Relaxed structures: Al5P4Sb

Films of Al5P4Sb with (010) faces were cut to different thicknesses. Each has the bulk's composition, and bare surfaces. Indices refer to the conventional cell of the ordered crystal (Cm). The in-plane lattice was held at the bulk's, and all atoms relaxed.

Al5P4Sb (Cm), relaxed in PBEsol:
{"group": "Cm", "cell": {"a": 13.121, "b": 3.963, "c": 9.701, "beta": 119.56}, "sites": [["Al", "2a", 0.0049, 0, 0.0246], ["Al", "2a", 0.0967, 0.5, 0.404], ["Al", "2a", 0.2177, 0, 0.804], ["Al", "2a", 0.2966, 0.5, 0.1946], ["Al", "2a", 0.3839, 0, 0.5719], ["P", "2a", 0.1042, 0.5, 0.1639], ["P", "2a", 0.1945, 0, 0.545], ["P", "2a", 0.305, 0.5, 0.9546], ["P", "2a", 0.3946, 0, 0.3353], ["Sb", "2a", 0.0018, 0, 0.7519]]}

The (010) surface of Al5P4Sb (Cm), 4.0 Å film, relaxed in HSE06:
20
Lattice="11.8812 -0.0006 0 -2.6455 9.3471 0 0 0 14.9813" pbc="T T F"
Sb 5.046 2.399 5.816
P 6.469 6.221 6.373
P 1.009 7.943 6.403
P 10.395 0.574 6.504
P -0.25 4.274 6.495
Al 3.431 0.787 7.141
Al 4.846 4.713 7.068
Al 10.106 2.728 7.328
Al 6.215 8.348 7.282
Al -0.427 6.409 7.4
Al 6.836 1.735 7.582
Al 1.597 3.675 7.699
Al 2.843 7.402 7.654
Al 8.048 5.46 7.841
Al 0.228 0.04 7.913
P 3.132 5.248 8.477
P 4.368 8.947 8.486
P 1.852 1.548 8.608
P 8.272 3.269 8.579
Sb 9.664 7.072 9.166

The (010) surface of Al5P4Sb (Cm), 4.0 Å film, relaxed in PBEsol:
20
Lattice="11.8605 0.0003 0 -2.6402 9.3344 0 0 0 14.9813" pbc="T T F"
Sb 5.023 2.402 5.828
P 6.438 6.214 6.352
P 1.012 7.937 6.391
P 10.362 0.578 6.464
P -0.245 4.269 6.464
Al 4.838 4.704 7.111
Al 3.432 0.783 7.177
Al 10.1 2.725 7.331
Al 6.214 8.334 7.301
Al -0.412 6.395 7.408
Al 6.839 1.727 7.573
Al 2.85 7.392 7.65
Al 1.604 3.667 7.681
Al 8.042 5.451 7.804
Al 0.228 0.037 7.871
P 3.112 5.245 8.517
P 4.365 8.936 8.517
P 1.828 1.546 8.629
P 8.262 3.27 8.59
Sb 9.633 7.069 9.153

The (010) surface of Al5P4Sb (Cm), 4.0 Å film, relaxed in r2SCAN:
20
Lattice="11.8916 0.0001 0 -2.6473 9.3556 0 0 0 14.9813" pbc="T T F"
Sb 5.051 2.401 5.81
P 6.479 6.228 6.379
P 1.007 7.95 6.41
P 10.407 0.574 6.514
P -0.252 4.278 6.507
Al 3.434 0.79 7.134
Al 4.853 4.718 7.059
Al 10.114 2.729 7.328
Al 6.221 8.357 7.28
Al -0.431 6.416 7.401
Al 6.839 1.738 7.58
Al 1.599 3.679 7.702
Al 2.845 7.407 7.653
Al 8.056 5.467 7.848
Al 0.23 0.04 7.922
P 3.138 5.252 8.467
P 4.37 8.955 8.474
P 1.857 1.55 8.602
P 8.277 3.272 8.571
Sb 9.673 7.079 9.172

The (010) surface of Al5P4Sb (Cm), 5.9 Å film, relaxed in HSE06:
30
Lattice="11.8812 -0.0006 0 -2.6455 9.3471 0 0 0 16.9627" pbc="T T F"
Sb 5.316 2.328 6.049
P 10.475 0.562 6.379
P 0.061 4.094 6.386
P 6.516 6.166 6.369
P 1.384 7.887 6.372
Al -0.278 6.343 6.827
Al 3.409 0.724 6.869
Al 10.085 2.784 6.914
Al 4.75 4.76 6.858
Al 6.139 8.396 6.921
Al 11.589 0.259 8.481
P 1.812 1.428 8.481
Al 6.479 1.902 8.481
P 8.39 3.356 8.481
Al 1.184 3.754 8.481
P 3.103 5.231 8.481
Al 7.515 5.619 8.481
Sb 9.7 7.072 8.481
Al 2.468 7.545 8.481
P 4.453 8.931 8.481
Al 10.085 2.784 10.049
Al 6.139 8.396 10.042
Al 3.409 0.724 10.094
Al 4.75 4.76 10.105
Al -0.278 6.343 10.136
P 10.475 0.562 10.584
P 0.061 4.094 10.577
P 6.516 6.166 10.594
P 1.384 7.887 10.591
Sb 5.316 2.328 10.914

The (010) surface of Al5P4Sb (Cm), 5.9 Å film, relaxed in PBEsol:
30
Lattice="11.8605 0.0003 0 -2.6402 9.3344 0 0 0 16.9627" pbc="T T F"
Sb 5.319 2.322 6.043
P 10.463 0.562 6.361
P 0.072 4.081 6.373
P 6.515 6.154 6.351
P 1.394 7.876 6.357
Al -0.267 6.33 6.849
Al 3.412 0.722 6.887
Al 10.07 2.782 6.929
Al 4.748 4.751 6.875
Al 6.137 8.382 6.935
Al 11.542 0.277 8.481
P 1.796 1.431 8.481
Al 6.449 1.901 8.481
P 8.36 3.356 8.481
Al 1.167 3.754 8.481
P 3.084 5.23 8.481
Al 7.472 5.612 8.481
Sb 9.665 7.07 8.481
Al 2.448 7.543 8.481
P 4.436 8.92 8.481
Al 10.07 2.782 10.034
Al 6.137 8.382 10.028
Al 3.412 0.722 10.076
Al 4.748 4.751 10.088
Al -0.267 6.33 10.114
P 10.463 0.562 10.602
P 0.072 4.081 10.59
P 6.515 6.154 10.612
P 1.394 7.876 10.605
Sb 5.319 2.322 10.919

The (010) surface of Al5P4Sb (Cm), 5.9 Å film, relaxed in r2SCAN:
30
Lattice="11.8916 0.0001 0 -2.6473 9.3556 0 0 0 16.9627" pbc="T T F"
Sb 5.319 2.331 6.044
P 10.479 0.564 6.381
P 0.059 4.098 6.388
P 6.518 6.176 6.37
P 1.385 7.894 6.374
Al 4.754 4.766 6.85
Al -0.276 6.347 6.82
Al 3.412 0.724 6.863
Al 10.093 2.787 6.909
Al 6.141 8.406 6.916
Al 11.601 0.259 8.481
P 1.817 1.428 8.481
Al 6.487 1.903 8.481
P 8.398 3.361 8.481
Al 1.191 3.756 8.481
P 3.112 5.233 8.481
Al 7.523 5.626 8.481
Sb 9.714 7.078 8.481
Al 2.475 7.547 8.481
P 4.457 8.94 8.481
Al 6.141 8.406 10.047
Al 3.412 0.724 10.1
Al 10.093 2.787 10.054
Al 4.754 4.766 10.113
Al -0.276 6.347 10.143
P 10.479 0.564 10.582
P 0.059 4.098 10.575
P 6.518 6.176 10.593
P 1.385 7.894 10.589
Sb 5.319 2.331 10.919

The (010) surface of Al5P4Sb (Cm), 7.9 Å film, relaxed in HSE06:
40
Lattice="11.8812 -0.0006 0 -2.6455 9.3471 0 0 0 18.944" pbc="T T F"
Sb 5.286 2.339 5.977
P 10.464 0.547 6.368
P 0.092 4.105 6.359
P 6.527 6.132 6.381
P 1.386 7.917 6.391
Al -0.229 6.336 6.9
Al 3.462 0.743 6.991
Al 10.172 2.763 6.999
Al 4.796 4.725 6.988
Al 6.213 8.338 7.054
Al 6.616 1.837 8.256
Al 11.673 0.219 8.356
Al 1.239 3.774 8.394
Al 7.62 5.545 8.384
Al 2.518 7.545 8.42
P 1.825 1.447 8.526
P 8.475 3.309 8.508
Sb 9.765 7.048 8.515
P 3.139 5.243 8.561
P 4.523 8.879 8.561
P 10.402 0.569 10.383
Sb 5.147 2.375 10.429
P -0.095 4.206 10.383
P 6.443 6.121 10.418
P 1.212 7.983 10.436
Al 9.781 2.872 10.524
Al 5.857 8.447 10.55
Al 3.002 0.872 10.56
Al 4.41 4.893 10.588
Al -0.648 6.51 10.688
Al 1.595 3.665 11.89
Al 2.909 7.437 11.945
Al 0.179 0.051 11.956
Al 7.034 1.662 12.044
Al 8.08 5.416 11.953
P 1.909 1.459 12.563
P 8.65 3.243 12.553
P 3.2 5.22 12.576
P 4.71 8.779 12.585
Sb -1.977 7.013 12.967

The (010) surface of Al5P4Sb (Cm), 7.9 Å film, relaxed in PBEsol:
40
Lattice="11.8605 0.0003 0 -2.6402 9.3344 0 0 0 18.944" pbc="T T F"
Sb 5.285 2.336 5.975
P 10.445 0.547 6.347
P 0.107 4.092 6.345
P 6.519 6.121 6.365
P 1.395 7.907 6.378
Al -0.213 6.321 6.926
Al 3.473 0.741 7.022
Al 10.165 2.76 7.021
Al 4.797 4.714 7.018
Al 6.213 8.323 7.078
Al 11.639 0.228 8.346
Al 6.598 1.835 8.256
Al 1.231 3.771 8.394
Al 7.591 5.537 8.38
Al 2.505 7.541 8.42
P 1.813 1.448 8.534
P 8.453 3.308 8.516
Sb 9.738 7.042 8.518
P 3.123 5.241 8.574
P 4.508 8.868 8.571
P 10.373 0.574 10.37
Sb 5.127 2.375 10.426
P -0.102 4.2 10.373
P 6.423 6.115 10.411
P 1.202 7.975 10.428
Al 9.755 2.874 10.524
Al 2.98 0.87 10.564
Al 4.389 4.895 10.598
Al 5.841 8.438 10.55
Al -0.652 6.502 10.688
Al 0.187 0.046 11.926
Al 1.603 3.656 11.866
Al 8.083 5.408 11.922
Al 2.915 7.427 11.923
Al 7.037 1.653 12.018
P 1.909 1.454 12.579
P 8.646 3.24 12.566
P 3.195 5.214 12.597
P 4.717 8.759 12.599
Sb -1.966 7.003 12.969

The (010) surface of Al5P4Sb (Cm), 7.9 Å film, relaxed in r2SCAN:
40
Lattice="11.8916 0.0001 0 -2.6473 9.3556 0 0 0 18.944" pbc="T T F"
Sb 5.293 2.341 5.981
P 10.469 0.548 6.369
P 0.092 4.107 6.361
P 6.53 6.142 6.384
P 1.391 7.923 6.395
Al -0.228 6.34 6.884
Al 3.461 0.743 6.977
Al 10.177 2.767 6.987
Al 4.796 4.734 6.975
Al 6.212 8.35 7.043
Al 6.622 1.839 8.266
Al 11.685 0.22 8.355
Al 1.243 3.776 8.394
Al 7.628 5.551 8.384
Al 2.523 7.55 8.423
P 1.83 1.447 8.52
P 8.484 3.313 8.502
Sb 9.776 7.054 8.497
P 3.145 5.246 8.557
P 4.529 8.887 8.559
P 10.415 0.568 10.387
Sb 5.154 2.376 10.447
P -0.093 4.21 10.385
P 6.452 6.125 10.424
P 1.215 7.991 10.442
Al 9.793 2.872 10.521
Al 5.865 8.454 10.55
Al 3.005 0.874 10.56
Al 4.416 4.898 10.589
Al -0.647 6.516 10.678
Al 1.59 3.672 11.901
Al 0.174 0.056 11.969
Al 8.084 5.421 11.967
Al 2.908 7.445 11.957
Al 7.042 1.663 12.06
P 8.66 3.245 12.549
P 1.907 1.464 12.56
P 3.2 5.226 12.575
P 4.714 8.785 12.583
Sb -1.976 7.019 12.963
